Crystal record: AuSbSe2 (R-3m)

This crystal was derived from AuIrSe2 (R-3m) by replacing Ir by Sb.

How was it computed?
VASP relaxed the cell in HSE06, with PBE PAW potentials (Se, Sb_GW, Au), a 450 eV cutoff, Gaussian smearing of 0.1 eV, 25% exact exchange screened at 0.2 1/Å, and energies, forces and stresses corrected to twice the k-points along each axis by r2SCAN's change. A copy was also relaxed with r2SCAN (VASP) and the machine-learned potential PET-OMAD-S.

Computing times, on virtual CPUs of a shared Intel Xeon server
Method | k-points | One run
HSE06 (VASP) | 4×4×4 | 7.8 min on 6 CPUs
r2SCAN (VASP) | 11×11×11 | 4.3 min on 1 CPU
MGGAC (VASP) | 11×11×11 | 4.2 min on 1 CPU
rSCAN (VASP) | 11×11×11 | 7.4 min on 1 CPU
M05 (VASP) | 6×6×6 | 7.5 min on 16 CPUs
PET-OMAD-S | n/a | under 1 s on 1 CPU
One run is the wall time to compute the 4-atom cell from scratch, at fixed geometry with those k-points, plus any analysis of its bands, orbitals and charges, which differs between methods. Semilocal runs correct the energies, forces and stresses of HSE06 (VASP) for a coarse k-mesh, and a single run's time leaves them out.

A machine-learned potential finds that this structure, once disturbed, distorts and gains at least 32 meV per atom. Spin-orbit coupling is left out of the properties listed below, though the crystal holds Sb. The HSE06 k-mesh is coarse, which can put its gap about 0.05 eV off.

Where are the atoms?
The crystal is trigonal (R-3m). Its primitive cell in fractional coordinates:
a, b, c = 4.265, 4.265, 8.132 Å; α, β, γ = 105.2°, 90°, 120°
Se 0.8969 0.7937 0.6906
Se 0.1031 0.2063 0.3094
Sb 0.5 0 0.5
Au 0 0 0

What is known of its stability?
At 0 K, PBEsol in the program VASP finds no imaginary vibration at the zone centre, though PET-OMAD-S finds almost no stiffness against one strain.

What does the calculation predict?
Property | Method and value
Band gap (eV) | HSE06 gives 0.59, r2SCAN gives 0.39
Formation energy (eV/atom) | HSE06 gives −0.103, r2SCAN gives −0.078, PET-OMAD-S gives −0.012
Volume per atom (Å³) | HSE06 gives 30.52, r2SCAN gives 30.46, PET-OMAD-S gives 30.22
Harmonic-mean electron mass (m_e) | r2SCAN gives 0.204

In HSE06 the gap is indirect; the conduction edge is mainly Sb p. M05 typically makes a semiconductor's gap 0.8 eV too wide. The hybrid M05 in the program VASP disagrees on the band gap, giving 1.65 eV. All-electron LDA in the program FLEUR disagrees on the band gap, giving 0.00 eV.